Computed properties of HfZrTi2Cr2Ru2 (P-4m2)

This crystal was modelled from ZrTiMnRu (F-43m) by replacing 50% of the Zr by Hf in an ordered pattern, then replacing Mn by Cr.

Structure relaxed by PBEsol in our DFT code. Relaxed separately: the machine-learned potential SevenNet-l3i5.

Computing times, on virtual CPUs of a shared AMD EPYC server
Method | k-points | One run
PBEsol (our DFT code) | 8×8×6 | 1.8 min on 1 CPU
r2SCAN (our DFT code) | 8×8×6 | 2 min on 1 CPU
SevenNet-l3i5 | n/a | under 1 s on 1 CPU
PBEsol+DMFT (w2dynamics) | 10×10×6 | not given
One run is the wall time to compute the 8-atom cell from scratch, at fixed geometry with those k-points, plus any analysis of its bands, orbitals and charges, which differs between methods. DMFT's k-points and times are for primitive cells, which can have fewer atoms, and one run covers its bands and all the iterations of its loop.

The density of states is a broadened average over interpolated bands, and can be 20% or more from the value at the Fermi level itself. Bulk HfZrTi2Cr2Ru2 was computed with parallel spins. At its relaxed geometry under PBEsol, the lower of two antiparallel starts ends within 15 meV per magnetic atom, so the true order is left open.

Property | PBEsol | SevenNet-l3i5
Formation energy (eV/atom) | −0.245 | −0.365
Spin moment per atom (μB) | 0.35 | n/a
Volume per atom (Å³) | 15.25 | 15.90
Bulk modulus (GPa) | 172 | 174
Density of states at E_F (states/eV per atom) | 1.01 | n/a
Shear modulus (GPa) | 74 | 21
Debye temperature from elasticity (K) | 381 | 208
Highest phonon at Γ (cm⁻¹) | 245 | 234

It has no band gap in PBEsol. r2SCAN-L in the program VASP has no result, as it failed a test of convergence. The hybrid HSE03 in our DFT code has no result, as its electronic state failed the program's own checks. Dynamical mean-field theory (PBEsol+DMFT in w2dynamics; U = 4.5 eV and J = 0.7 eV on Cr d; U = 4.7 eV and J = 0.62 eV on Ru d; U = 3.7 eV and J = 0.57 eV on Ti d) describes the paramagnet at 600 K. Such results depend on U and J. The paramagnet is a metal whose quasiparticles are damped, so its mass enhancement is rough. It has a mass enhancement of 2.1 and unscreened d moments of up to 1.5 μB.

At 0 K, PBEsol finds no imaginary vibration at the zone centre.

data_HfZrTi2Cr2Ru2
_symmetry_space_group_name_H-M 'P-4m2'
_symmetry_Int_Tables_number 115
_cell_length_a 4.42
_cell_length_b 4.42
_cell_length_c 6.246
_cell_angle_alpha 90
_cell_angle_beta 90
_cell_angle_gamma 90
loop_
_atom_site_label
_atom_site_fract_x
_atom_site_fract_y
_atom_site_fract_z
Ti1 0 0 0.5
Ti2 0.5 0.5 0
Cr1 0 0.5 0.2505
Hf1 0 0 0
Zr1 0.5 0.5 0.5
Ru1 0.5 0 0.2487